Crystal record: SnHf2MoS8 (P3m1)

The starting structure is that of SnS2 (P-3m1), with 1/2 of the Sn replaced by Hf and 1/4 of the Sn replaced by Mo in one ordered arrangement.

PBE+D3(BJ): plane-wave DFT (VASP), gave the structure

Computing times, on virtual CPUs of a shared server
Method | k-points | One run
PBE+D3(BJ) (VASP) | 11×11×2 | 6.5 min on 8 CPUs
One run is the wall time to compute the 12-atom cell from scratch, at fixed geometry with those k-points, plus any analysis of its bands, orbitals and charges, which differs between methods.

A machine-learned potential finds that this structure, once disturbed, distorts and gains at least 35 meV per atom. The density of states is a broadened average over interpolated bands, and can be 20% or more from the value at the Fermi level itself. The formation energy's elemental references include the S8 molecule.

The crystal is trigonal (P3m1). Its primitive cell in fractional coordinates:
a, b, c = 3.528, 3.528, 22.857 Å; α, β, γ = 90°, 90°, 120°
S 0.3333 0.6667 0.0607
S 0.6667 0.3333 0.1777
S 0.3333 0.6667 0.3112
S 0.6667 0.3333 0.4362
S 0.3333 0.6667 0.5662
S 0.6667 0.3333 0.6897
S 0.3333 0.6667 0.8198
S 0.6667 0.3333 0.9383
Mo 0 0 0.9995
Sn 0 0 0.2445
Hf 0 0 0.5012
Hf 0 0 0.7547

Method | Formation energy (eV/atom) | Volume per atom (Å³) | Density of states within 0.4 eV of E_F (states/eV per atom)
PBE+D3(BJ) | −1.102 | 20.53 | 0.22

It has no band gap in PBE+D3(BJ), and the states at the Fermi level are mainly Mo d.